HfTi3Si8 (Imm2)

The starting structure is that of TiSi2 (Cmcm), with 1/4 of the Ti replaced by Hf in one ordered arrangement.

Method
PBE: plane-wave DFT (GPAW), gave the structure
MACE-MPA-0: machine-learned potential, relaxed for itself

Computing times, on virtual CPUs of a shared server
Method | k-points | One run
PBE (GPAW) | 9×9×9 | 8.7 min on 8 CPUs
r2SCAN (VASP) | 9×9×9 | not given
MACE-MPA-0 | n/a | 1.6 s on 1 CPU
One run is the wall time to compute the 12-atom cell from scratch, at fixed geometry with those k-points, plus any analysis of its bands, orbitals and charges, which differs between methods.

The density of states is a broadened average over interpolated bands, and can be 20% or more from the value at the Fermi level itself. The k-mesh alone can make changes of about 3% in the density of states, so its trend here is hardly resolved.

Structure
The crystal is orthorhombic (Imm2). Its primitive cell in extended XYZ format, in Å:
12
Lattice="0 0 -3.5891 0 7.2064 0 6.9341 -3.6032 1.7945" pbc="T T T"
Si 6.185 -1.86 0
Si 0.885 0 -1.795
Si 3.424 1.826 -1.795
Si 3.453 3.603 0
Si 6.185 1.861 0
Si 0.84 3.603 -1.795
Si 3.424 5.381 -1.795
Si 3.393 0 0
Ti 1.428 5.399 0
Ti 1.428 1.807 0
Ti 5.466 3.603 -1.795
Hf 5.494 0 -1.795

Properties
Method | Formation energy (eV/atom) | Volume per atom (Å³) | Bulk modulus (GPa) | Density of states within 0.4 eV of E_F (states/eV per atom)
PBE | −0.550 | 14.95 | n/a | 0.29
MACE-MPA-0 | −0.566 | 14.80 | 151 | n/a

It has no band gap in PBE, and the states at the Fermi level are mainly Ti d.

Stability
At 0 K, MACE-MPA-0 finds no imaginary vibration in a supercell of 24 atoms.